Relaxed structures: NaLi2AcP2

The amount of Sr in NaLi2AcP2 was varied, by putting it in place of one Ac atom in cells of 54 and 24 atoms. In each cell the atoms and the lattice relaxed.

NaLi2AcP2 (P-3m1), relaxed in r2SCAN (our DFT code):
{"group": "P-3m1", "cell": {"a": 4.407, "c": 7.252}, "sites": [["Ac", "1b", 0, 0, 0.5], ["Li", "2d", "1/3", "2/3", 0.1435], ["Na", "1a", 0, 0, 0], ["P", "2d", "1/3", "2/3", 0.7606]]}

NaLi2AcP2 (P-3m1), relaxed in r2SCAN+SOC (our DFT code):
{"group": "P-3m1", "cell": {"a": 4.404, "c": 7.249}, "sites": [["Ac", "1b", 0, 0, 0.5], ["Li", "2d", "1/3", "2/3", 0.1438], ["Na", "1a", 0, 0, 0], ["P", "2d", "1/3", "2/3", 0.7605]]}

NaLi2AcP2 (P-3m1), relaxed in MS1 (VASP):
{"group": "P-3m1", "cell": {"a": 4.383, "c": 7.232}, "sites": [["Ac", "1b", 0, 0, 0.5], ["Li", "2d", "1/3", "2/3", 0.1461], ["Na", "1a", 0, 0, 0], ["P", "2d", "1/3", "2/3", 0.7602]]}

Sr substituting for Ac in NaLi2AcP2 (P-3m1), 11.1% Sr, relaxed in r2SCAN (our DFT code):
{"group": "R-3m", "cell": {"a": 13.21, "c": 21.744}, "sites": [["Ac", "6c", 0, 0, 0.3329], ["Ac", "18f", 0, 0.3312, 0], ["Li", "18h", 0.1105, 0.2209, 0.1177], ["Li", "18h", 0.1106, 0.5553, 0.1186], ["Li", "18h", 0.111, 0.2219, 0.7856], ["Na", "3b", 0, 0, 0.5], ["Na", "6c", 0, 0, 0.164], ["Na", "18g", 0, 0.334, 0.5], ["P", "18h", 0.1089, 0.5545, 0.5789], ["P", "18h", 0.111, 0.5555, 0.9132], ["P", "18h", 0.1111, 0.5555, 0.2463], ["Sr", "3a", 0, 0, 0]]}

Sr substituting for Ac in NaLi2AcP2 (P-3m1), 11.1% Sr, relaxed in PBEsol (our DFT code):
{"group": "R-3m", "cell": {"a": 13.09, "c": 21.514}, "sites": [["Ac", "6c", 0, 0, 0.3331], ["Ac", "18f", 0, 0.3313, 0], ["Li", "18h", 0.1105, 0.2211, 0.1168], ["Li", "18h", 0.1106, 0.5553, 0.1174], ["Li", "18h", 0.1109, 0.2218, 0.7846], ["Na", "3b", 0, 0, 0.5], ["Na", "6c", 0, 0, 0.1642], ["Na", "18g", 0, 0.3339, 0.5], ["P", "18h", 0.1089, 0.5545, 0.5794], ["P", "18h", 0.111, 0.5555, 0.9141], ["P", "18h", 0.1111, 0.5555, 0.247], ["Sr", "3a", 0, 0, 0]]}

Sr substituting for Ac in NaLi2AcP2 (P-3m1), 11.1% Sr, relaxed in r2SCAN+SOC (our DFT code):
{"group": "R-3m", "cell": {"a": 13.203, "c": 21.726}, "sites": [["Ac", "6c", 0, 0, 0.333], ["Ac", "18f", 0, 0.3313, 0], ["Li", "18h", 0.1105, 0.221, 0.1176], ["Li", "18h", 0.1106, 0.5553, 0.1184], ["Li", "18h", 0.111, 0.222, 0.7855], ["Na", "3b", 0, 0, 0.5], ["Na", "6c", 0, 0, 0.164], ["Na", "18g", 0, 0.3339, 0.5], ["P", "18h", 0.1088, 0.5544, 0.5788], ["P", "18h", 0.111, 0.5555, 0.9133], ["P", "18h", 0.111, 0.5555, 0.2464], ["Sr", "3a", 0, 0, 0]]}

Sr substituting for Ac in NaLi2AcP2 (P-3m1), 11.1% Sr, relaxed in MS1 (VASP):
{"group": "R-3m", "cell": {"a": 13.13, "c": 21.688}, "sites": [["Ac", "6c", 0, 0, 0.3342], ["Ac", "18f", 0, 0.3313, 0], ["Li", "18h", 0.1077, 0.5539, 0.1192], ["Li", "18h", 0.1093, 0.2185, 0.784], ["Li", "18h", 0.1095, 0.2191, 0.1168], ["Na", "3b", 0, 0, 0.5], ["Na", "6c", 0, 0, 0.1641], ["Na", "18g", 0, 0.3369, 0.5], ["P", "18h", 0.1084, 0.5542, 0.5787], ["P", "18h", 0.1102, 0.5551, 0.246], ["P", "18h", 0.1107, 0.2214, 0.2471], ["Sr", "3a", 0, 0, 0]]}

Sr substituting for Ac in NaLi2AcP2 (P-3m1), 11.1% Sr, relaxed in HSE06 (VASP):
{"group": "R-3m", "cell": {"a": 13.163, "c": 21.662}, "sites": [["Ac", "6c", 0, 0, 0.3329], ["Ac", "18f", 0, 0.3312, 0], ["Li", "18h", 0.1107, 0.2214, 0.1174], ["Li", "18h", 0.1108, 0.5554, 0.1182], ["Li", "18h", 0.1108, 0.2217, 0.7851], ["Na", "3b", 0, 0, 0.5], ["Na", "6c", 0, 0, 0.1638], ["Na", "18g", 0, 0.3342, 0.5], ["P", "18h", 0.1086, 0.5543, 0.5791], ["P", "18h", 0.111, 0.5555, 0.9136], ["P", "18h", 0.1111, 0.2222, 0.5799], ["Sr", "3a", 0, 0, 0]]}

Sr substituting for Ac in NaLi2AcP2 (P-3m1), 25% Sr, relaxed in r2SCAN (our DFT code):
{"group": "C2/m", "cell": {"a": 14.456, "b": 8.811, "c": 10.486, "beta": 133.46}, "sites": [["Ac", "2a", 0, 0, 0], ["Ac", "4f", 0.25, 0.25, 0.5], ["Li", "4i", 0.1549, 0.5, 0.667], ["Li", "4i", 0.1583, 0, 0.669], ["Li", "8j", 0.0942, 0.2512, 0.8344], ["Na", "4h", 0, 0.25, 0.5], ["Na", "4i", 0.2466, 0.5, 0.9999], ["P", "4i", 0.0358, 0, 0.3332], ["P", "4i", 0.0371, 0.5, 0.3361], ["P", "8j", 0.2163, 0.2477, 0.1686], ["Sr", "2b", 0, 0.5, 0]]}

Sr substituting for Ac in NaLi2AcP2 (P-3m1), 25% Sr, relaxed in PBEsol (our DFT code):
{"group": "C2/m", "cell": {"a": 14.288, "b": 8.734, "c": 10.379, "beta": 133.36}, "sites": [["Ac", "2b", 0, 0.5, 0], ["Ac", "4f", 0.25, 0.25, 0.5], ["Li", "4i", 0.1565, 0, 0.6669], ["Li", "4i", 0.1595, 0.5, 0.6686], ["Li", "8j", 0.0923, 0.249, 0.8342], ["Na", "4h", 0, 0.25, 0.5], ["Na", "4i", 0.2468, 0, 0.9999], ["P", "4i", 0.0369, 0.5, 0.3332], ["P", "4i", 0.0381, 0, 0.3361], ["P", "8j", 0.2151, 0.2523, 0.1685], ["Sr", "2a", 0, 0, 0]]}

Sr substituting for Ac in NaLi2AcP2 (P-3m1), 25% Sr, relaxed in r2SCAN+SOC (our DFT code):
{"group": "C2/m", "cell": {"a": 14.438, "b": 8.805, "c": 10.476, "beta": 133.4}, "sites": [["Ac", "2a", 0, 0, 0], ["Ac", "4f", 0.25, 0.25, 0.5], ["Li", "4i", 0.1551, 0.5, 0.6667], ["Li", "4i", 0.1584, 0, 0.669], ["Li", "8j", 0.0936, 0.2513, 0.8343], ["Na", "4h", 0, 0.2502, 0.5], ["Na", "4i", 0.2465, 0.5, 0.9997], ["P", "4i", 0.036, 0, 0.3332], ["P", "4i", 0.0375, 0.5, 0.3364], ["P", "8j", 0.2163, 0.2475, 0.1686], ["Sr", "2b", 0, 0.5, 0]]}

Sr substituting for Ac in NaLi2AcP2 (P-3m1), 25% Sr, relaxed in HSE06 (VASP):
{"group": "C2/m", "cell": {"a": 14.419, "b": 8.765, "c": 10.467, "beta": 133.48}, "sites": [["Ac", "2a", 0, 0, 0], ["Ac", "4f", 0.25, 0.25, 0.5], ["Li", "4i", 0.1558, 0.5, 0.667], ["Li", "4i", 0.1587, 0, 0.6687], ["Li", "8j", 0.0939, 0.251, 0.8347], ["Na", "4h", 0, 0.25, 0.5], ["Na", "4i", 0.2465, 0.5, 0.9999], ["P", "4i", 0.0366, 0, 0.3335], ["P", "4i", 0.0377, 0.5, 0.3367], ["P", "8j", 0.2158, 0.2474, 0.1684], ["Sr", "2b", 0, 0.5, 0]]}
